Relaxed structures: Pt4Zn3Ga

In Pt4Zn3Ga, one Ga atom in 4 was replaced by Al or Tl. All runs used one cell of 32 atoms, in which the atoms and the lattice relaxed.

Pt4Zn3Ga (C2/m), relaxed in r2SCAN:
{"group": "C2/m", "cell": {"a": 5.686, "b": 5.681, "c": 7.618, "beta": 111.87}, "sites": [["Ga", "2b", 0, 0.5, 0], ["Pt", "8j", 0.1265, 0.25, 0.753], ["Zn", "2a", 0, 0, 0], ["Zn", "4i", 0.249, 0, 0.498]]}

Pt4Zn3Ga (C2/m), relaxed in PBEsol:
{"group": "C2/m", "cell": {"a": 5.652, "b": 5.647, "c": 7.607, "beta": 111.76}, "sites": [["Ga", "2b", 0, 0.5, 0], ["Pt", "8j", 0.1264, 0.25, 0.7527], ["Zn", "2a", 0, 0, 0], ["Zn", "4i", 0.2491, 0, 0.4983]]}

Pt4Zn3Ga (C2/m), relaxed in r2SCAN+D3(BJ):
{"group": "C2/m", "cell": {"a": 5.657, "b": 5.652, "c": 7.574, "beta": 111.88}, "sites": [["Ga", "2b", 0, 0.5, 0], ["Pt", "8j", 0.1264, 0.25, 0.7528], ["Zn", "2a", 0, 0, 0], ["Zn", "4i", 0.249, 0, 0.4981]]}

Al substituting for Ga in Pt4Zn3Ga (C2/m), 1 in 4, relaxed in r2SCAN:
{"group": "C2/m", "cell": {"a": 11.374, "b": 11.365, "c": 7.606, "beta": 111.91}, "sites": [["Al", "2b", 0, 0.5, 0], ["Ga", "2a", 0, 0, 0], ["Ga", "4e", 0.25, 0.25, 0], ["Pt", "8j", 0.0633, 0.1251, 0.7525], ["Pt", "8j", 0.0634, 0.3754, 0.7551], ["Pt", "8j", 0.1857, 0.3754, 0.2446], ["Pt", "8j", 0.1871, 0.1251, 0.2478], ["Zn", "4g", 0, 0.25, 0], ["Zn", "4i", 0.125, 0.5, 0.5013], ["Zn", "4i", 0.1259, 0, 0.5025], ["Zn", "4i", 0.25, 0, 0], ["Zn", "8j", 0.1243, 0.2503, 0.4973]]}

Al substituting for Ga in Pt4Zn3Ga (C2/m), 1 in 4, relaxed in PBEsol:
{"group": "C2/m", "cell": {"a": 11.308, "b": 11.3, "c": 7.594, "beta": 111.82}, "sites": [["Al", "2b", 0, 0.5, 0], ["Ga", "2a", 0, 0, 0], ["Ga", "4e", 0.25, 0.25, 0], ["Pt", "8j", 0.0632, 0.1251, 0.7522], ["Pt", "8j", 0.0633, 0.3754, 0.7544], ["Pt", "8j", 0.186, 0.3754, 0.2454], ["Pt", "8j", 0.1872, 0.1251, 0.248], ["Zn", "4g", 0, 0.25, 0], ["Zn", "4i", 0.125, 0.5, 0.5012], ["Zn", "4i", 0.1258, 0, 0.5022], ["Zn", "4i", 0.25, 0.5, 0], ["Zn", "8j", 0.1244, 0.2502, 0.4976]]}

Al substituting for Ga in Pt4Zn3Ga (C2/m), 1 in 4, relaxed in r2SCAN+D3(BJ):
{"group": "C2/m", "cell": {"a": 11.315, "b": 11.306, "c": 7.562, "beta": 111.92}, "sites": [["Al", "2b", 0, 0.5, 0], ["Ga", "2a", 0, 0, 0], ["Ga", "4e", 0.25, 0.25, 0], ["Pt", "8j", 0.0632, 0.1251, 0.7522], ["Pt", "8j", 0.0634, 0.3754, 0.7547], ["Pt", "8j", 0.1858, 0.3754, 0.245], ["Pt", "8j", 0.1872, 0.1251, 0.2481], ["Zn", "4g", 0, 0.2499, 0], ["Zn", "4i", 0.125, 0.5, 0.5012], ["Zn", "4i", 0.1259, 0, 0.5024], ["Zn", "4i", 0.25, 0, 0], ["Zn", "8j", 0.1244, 0.2503, 0.4975]]}

Tl substituting for Ga in Pt4Zn3Ga (C2/m), 1 in 4, relaxed in r2SCAN:
{"group": "C2/m", "cell": {"a": 11.431, "b": 11.415, "c": 7.684, "beta": 111.8}, "sites": [["Ga", "2a", 0, 0, 0], ["Ga", "4e", 0.25, 0.25, 0], ["Pt", "8j", 0.0637, 0.3716, 0.739], ["Pt", "8j", 0.0639, 0.1241, 0.7569], ["Pt", "8j", 0.1854, 0.1244, 0.2443], ["Pt", "8j", 0.1939, 0.3718, 0.26], ["Tl", "2b", 0, 0.5, 0], ["Zn", "4g", 0, 0.2495, 0], ["Zn", "4i", 0.1222, 0, 0.4986], ["Zn", "4i", 0.1276, 0.5, 0.5004], ["Zn", "4i", 0.2499, 0, 0.0014], ["Zn", "8j", 0.1235, 0.2475, 0.4948]]}

Tl substituting for Ga in Pt4Zn3Ga (C2/m), 1 in 4, relaxed in PBEsol:
{"group": "C2/m", "cell": {"a": 11.36, "b": 11.346, "c": 7.669, "beta": 111.69}, "sites": [["Ga", "2a", 0, 0, 0], ["Ga", "4e", 0.25, 0.25, 0], ["Pt", "8j", 0.0634, 0.3718, 0.7389], ["Pt", "8j", 0.0639, 0.1242, 0.7566], ["Pt", "8j", 0.1857, 0.1245, 0.245], ["Pt", "8j", 0.1937, 0.372, 0.2596], ["Tl", "2b", 0, 0.5, 0], ["Zn", "4g", 0, 0.2497, 0], ["Zn", "4i", 0.1222, 0, 0.4986], ["Zn", "4i", 0.1277, 0.5, 0.5003], ["Zn", "4i", 0.2499, 0.5, 0.9984], ["Zn", "8j", 0.1237, 0.2475, 0.4953]]}

Tl substituting for Ga in Pt4Zn3Ga (C2/m), 1 in 4, relaxed in r2SCAN+D3(BJ):
{"group": "C2/m", "cell": {"a": 11.373, "b": 11.357, "c": 7.637, "beta": 111.81}, "sites": [["Ga", "2a", 0, 0, 0], ["Ga", "4e", 0.25, 0.25, 0], ["Pt", "8j", 0.0635, 0.3717, 0.7388], ["Pt", "8j", 0.0639, 0.1242, 0.7566], ["Pt", "8j", 0.1856, 0.1244, 0.2448], ["Pt", "8j", 0.1938, 0.3719, 0.2599], ["Tl", "2b", 0, 0.5, 0], ["Zn", "4g", 0, 0.2496, 0], ["Zn", "4i", 0.1221, 0, 0.4986], ["Zn", "4i", 0.1277, 0.5, 0.5003], ["Zn", "4i", 0.2499, 0.5, 0.9985], ["Zn", "8j", 0.1236, 0.2474, 0.495]]}
